Relaxed structures: Ag2SbBS4

One point defect at a time was put into Ag2SbBS4: S vacancy (site 1 of 3); Sb vacancy; S-on-Sb antisite. The perfect cell has 32 atoms. Its lattice was held, and the atoms relaxed.

Ag2SbBS4 (Pmn21), relaxed in r2SCAN:
{"group": "Pmn2_1", "cell": {"a": 8.462, "b": 6.433, "c": 6.019}, "sites": [["Ag", "4b", 0.2475, 0.8137, 0.4982], ["B", "2a", 0, 0.6551, 0.9886], ["S", "2a", 0, 0.3709, 0.8789], ["S", "2a", 0, 0.6499, 0.32], ["S", "4b", 0.1873, 0.7998, 0.906], ["Sb", "2a", 0, 0.2895, 0.4663]]}

Ag2SbBS4 (Pmn21), relaxed in PBEsol:
{"group": "Pmn2_1", "cell": {"a": 8.385, "b": 6.299, "c": 5.959}, "sites": [["Ag", "4b", 0.2482, 0.8082, 0.4992], ["B", "2a", 0, 0.6591, 0.9904], ["S", "2a", 0, 0.3702, 0.8834], ["S", "2a", 0, 0.6604, 0.3211], ["S", "4b", 0.1885, 0.8051, 0.9037], ["Sb", "2a", 0, 0.2863, 0.4614]]}

A neutral Sb vacancy in Ag2SbBS4 (Pmn21), 32-atom cell, relaxed in r2SCAN:
31
Lattice="0 6.4328 6.0192 0 -6.4328 6.0192 8.4619 0 6.0192" pbc="T T T"
Ag 1.817 1.068 3.178
Sb 0 -1.936 3.466
S 2.698 -1.256 3.931
S 0 2.505 4.066
B 0 -4.162 5.939
B 0 2.377 5.947
S 0 -2.242 6.191
Sb 3.963 1.905 6.253
Ag 2.371 -1.599 6.519
S 1.517 1.274 6.528
S 1.571 -4.98 6.646
S 6.891 1.452 6.646
S 0 4.134 6.724
S 4.691 -2.204 7.172
S 3.771 4.229 7.172
B 4.311 -2.207 9.148
Ag 2.164 1.01 9.075
B 4.151 4.226 9.148
Ag 6.645 1.068 9.197
S 2.574 -1.456 9.266
S 5.888 4.976 9.266
S 4.202 -4.058 9.779
S 4.26 2.375 9.779
S 5.764 -1.256 9.95
S 0 2.05 9.975
Ag 1.752 -0.805 11.541
Ag 6.71 5.628 11.541
Sb 4.499 1.905 12.273
Ag 6.091 -1.599 12.538
S 6.945 1.274 12.547
Ag 6.297 1.01 15.094

A neutral Sb vacancy in Ag2SbBS4 (Pmn21), 32-atom cell, relaxed in PBEsol:
31
Lattice="0 6.2989 5.9592 0 -6.2989 5.9592 8.3851 0 5.9592" pbc="T T T"
Ag 1.864 1.065 3.145
Sb 0 -1.858 3.417
S 2.675 -1.209 3.889
S 0 2.385 4.025
Ag 6.585 -0.807 5.479
B 0 -4.077 5.872
B 0 2.283 5.901
S 0 -2.178 6.121
Sb 4.027 1.847 6.207
Ag 2.325 -1.417 6.455
S 1.535 1.238 6.502
S 1.563 -4.906 6.603
S 6.822 1.393 6.603
S 0 4.066 6.609
S 4.601 -2.097 7.079
S 3.784 4.202 7.079
B 4.272 -2.16 9.039
Ag 2.125 0.953 8.993
B 4.113 4.138 9.039
Ag 6.521 1.065 9.104
S 2.507 -1.484 9.188
S 5.878 4.814 9.188
S 4.192 -4.012 9.639
S 4.193 2.287 9.639
S 5.711 -1.209 9.849
S 0 1.968 9.881
Ag 1.8 -0.807 11.438
Sb 4.358 1.847 12.166
Ag 6.06 -1.417 12.414
S 6.85 1.238 12.461
Ag 6.26 0.953 14.953

A neutral S-on-Sb antisite in Ag2SbBS4 (Pmn21), 32-atom cell, relaxed in r2SCAN:
32
Lattice="0 6.4328 6.0192 0 -6.4328 6.0192 8.4619 0 6.0192" pbc="T T T"
Ag 2.189 0.957 2.895
S 2.575 -1.366 3.749
S 0.41 2.468 4.09
Ag 6.27 -1.098 6.055
B 0.07 2.336 6.055
Sb 4.211 1.795 6.204
Ag 2.093 -1.181 6.314
S 1.546 -4.979 6.485
Ag 1.951 5.412 6.503
S 1.594 1.309 6.61
S 6.889 1.346 6.662
S 4.186 -2.252 7.187
S 4.052 4.143 7.156
Ag 6.664 2.406 8.919
Ag 2.067 1.05 9.046
B 4.247 -2.35 9.156
B 4.123 4.166 9.17
S 0.829 -2.076 9.367
Sb 8.296 -2.005 9.481
S 5.791 4.928 9.637
S 4.325 -4.186 9.73
S 5.642 -1.218 9.685
S 4.173 2.298 9.727
S 2.72 -1.384 9.923
B 8.334 -4.189 11.819
S 8.306 -2.313 12.121
Ag 6.047 -1.112 12.241
S 6.879 1.371 12.23
Sb 4.114 1.873 12.21
S 8.348 4.051 12.832
Ag 6.431 0.619 14.57
S 8.285 1.985 15.905

A neutral S-on-Sb antisite in Ag2SbBS4 (Pmn21), 32-atom cell, relaxed in PBEsol:
32
Lattice="0 6.2989 5.9592 0 -6.2989 5.9592 8.3851 0 5.9592" pbc="T T T"
Ag 2.172 0.953 2.846
S 2.541 -1.333 3.725
S 0.37 2.352 4.032
Ag 6.178 -1.089 6
B 0.063 2.282 5.981
Ag 2.099 -1.163 6.239
Sb 4.193 1.715 6.174
S 1.538 -4.885 6.43
Ag 1.968 5.284 6.401
S 1.581 1.271 6.546
S 6.822 1.302 6.607
S 4.159 -2.168 7.117
S 4.025 4.103 7.083
Ag 6.592 2.375 8.818
Ag 2.07 1.024 8.94
B 4.197 -2.294 9.068
B 4.089 4.078 9.065
S 0.773 -2.047 9.24
Sb 8.24 -1.934 9.369
S 5.759 4.834 9.541
S 4.275 -4.134 9.606
S 5.569 -1.161 9.633
S 4.161 2.215 9.587
S 2.664 -1.348 9.823
B 8.271 -4.115 11.7
S 8.248 -2.246 12.011
Sb 4.121 1.786 12.103
Ag 6.024 -1.094 12.152
S 6.795 1.331 12.16
S 8.275 4.005 12.662
Ag 6.284 0.731 14.509
S 8.241 1.904 15.74
